Trigonal Li3AgC2O6 from first principles

This crystal was built from Na2CO3 (P63/mmc) by replacing 75% of the Na by Li in an ordered pattern, then replacing Na by Ag.

How was it computed?
Structure relaxed by HSE06 in our DFT code. Also run on that structure: G0W0@HSE06 (VASP). Relaxed separately: r2SCAN (our DFT code) and the machine-learned potential SevenNet-l3i5.

Computing times, on virtual CPUs of a shared Intel Xeon server
Method | k-points | One run
HSE06 (our DFT code) | 6×6×4 | 9.3 min on 2 CPUs
r2SCAN (our DFT code) | 6×6×4 | 64 s on 1 CPU
TASK (VASP) | 6×6×4 | not given
r2SCAN+D3(BJ) (our DFT code) | 6×6×4 | 43 s on 1 CPU
RS-DDH (VASP) | 3×3×2 | not given
G0W0@HSE06 (VASP) | 3×3×2 | not given
evGW0@r2SCAN (VASP) | 3×3×2 | not given
G0W0+BSE (VASP) | 6×6×4 | not given
SevenNet-l3i5 | n/a | 1.5 s on 1 CPU
One run is the wall time to compute the 12-atom cell from scratch, at fixed geometry with those k-points, plus any analysis of its bands, orbitals and charges, which differs between methods. One run of RS-DDH (VASP) leaves out the run for its permittivity. The time of a method with +BSE in its name includes its semilocal bands and screening, but not the run whose gap it borrows.

A machine-learned potential finds that this structure, once disturbed, distorts and gains at least 127 meV per atom. The G0W0@HSE06 gap is rough, as its basis and k-mesh aren't fully converged. The formation energy's elemental references include diamond-cubic C.

Where are the atoms?
The crystal is trigonal, P-3m1 (No. 164), with a = 4.933 Å, c = 6.501 Å. Its sites are C 2d (2/3, 1/3, 0.212); O 6i (0.3679, 0.1839, 0.209); Li 2d (1/3, 2/3, 0.195), 1a (0, 0, 0); Ag 1b (0, 0, 1/2). Ag has 6 O at 2.46 Å.

What does the calculation predict?
Property | Method and value
Band gap (eV) | HSE06 gives 3.75, G0W0@HSE06 gives 4.80, r2SCAN gives 2.57
Formation energy (eV/atom) | HSE06 gives −1.495, r2SCAN gives −1.552, SevenNet-l3i5 gives −1.452
Volume per atom (Å³) | HSE06 gives 11.42, r2SCAN gives 11.24, SevenNet-l3i5 gives 11.77
Harmonic-mean electron mass (m_e) | HSE06 gives 0.830, r2SCAN gives 0.817
Highest TO phonon at Γ (cm⁻¹) | SevenNet-l3i5 gives 1394

The self-consistent evGW0@r2SCAN in the program VASP gives a band gap of 4.56 eV. Excitons were added by the Bethe-Salpeter equation (G0W0+BSE, in VASP), on r2SCAN bands moved rigidly to the gap of G0W0@HSE06. In tests, such excitons' binding energies lay 10 to 90% above those of published calculations. The ions are held still. In a polar crystal their screening weakens the real binding, at times severalfold if it is well under 1 eV. The equation's k-mesh and limited bands can put its refractive index 5% off, or 10% near the absorption edge. Too narrow a borrowed gap puts the excitons too low by as much, and an index too high. In G0W0+BSE, the lowest direct exciton's binding energy is 1.36 eV and the mean refractive index at 589 nm is 1.69. The binding energy counts from the smallest direct gap, and that exciton is dark or weak.

What is known of its stability?
At 0 K, PBEsol in our DFT code finds it unstable, with imaginary vibration at the zone centre (down to 249i cm⁻¹).